Computed properties of ScYGa2N4 (Pm)

ScYGa2N4 was built from ScInGa2N4 (Pm; itself made from InN by substitution) by replacing In by Y.

How was it computed?
Structure relaxed by PBEsol in the program Quantum ESPRESSO. Also run on that structure: the hybrid HSE06 (VASP). Relaxed separately: the machine-learned potential PET-OMat-S.

Computing times, on virtual CPUs of a shared server
Method | k-points | One run
PBEsol (Quantum ESPRESSO) | 5×8×4 | 3.1 min on 2 CPUs
HSE06 (VASP) | 3×4×3 | not given
PET-OMat-S | n/a | under 1 s on 1 CPU
One run is the wall time to compute the 8-atom cell from scratch, at fixed geometry with those k-points, plus any analysis of its bands, orbitals and charges, which differs between methods.

The HSE06 k-mesh misses a band edge, which was reached by a step of 0.14 eV along the PBEsol bands.

Where are the atoms?
data_ScYGa2N4
_symmetry_space_group_name_H-M 'Pm'
_symmetry_Int_Tables_number 6
_cell_length_a 5.157
_cell_length_b 3.422
_cell_length_c 6.095
_cell_angle_alpha 90
_cell_angle_beta 90.19
_cell_angle_gamma 90
loop_
_atom_site_label
_atom_site_fract_x
_atom_site_fract_y
_atom_site_fract_z
N1 0.1064 0.5 0.1862
N2 0.6258 0 0.3547
N3 0.1305 0 0.6278
N4 0.5726 0.5 0.8328
Sc1 0.5143 0.5 0.183
Ga1 0.0055 0 0.3339
Ga2 0.5029 0 0.6584
Y1 0.022 0.5 0.8232

What does the calculation predict?
Property | Method and value
Band gap (eV) | PBEsol gives 1.71, HSE06 gives 2.95
Formation energy (eV/atom) | PBEsol gives −1.070, PET-OMat-S gives −0.998
Volume per atom (Å³) | PBEsol gives 13.45, PET-OMat-S gives 13.95
Bulk modulus (GPa) | PET-OMat-S gives 134
Harmonic-mean electron mass (m_e) | PBEsol gives 0.280

In PBEsol the gap is indirect; the valence edge is mainly N p.

What is known of its stability?
At 0 K, PET-OMat-S finds no imaginary vibration in a supercell of 32 atoms.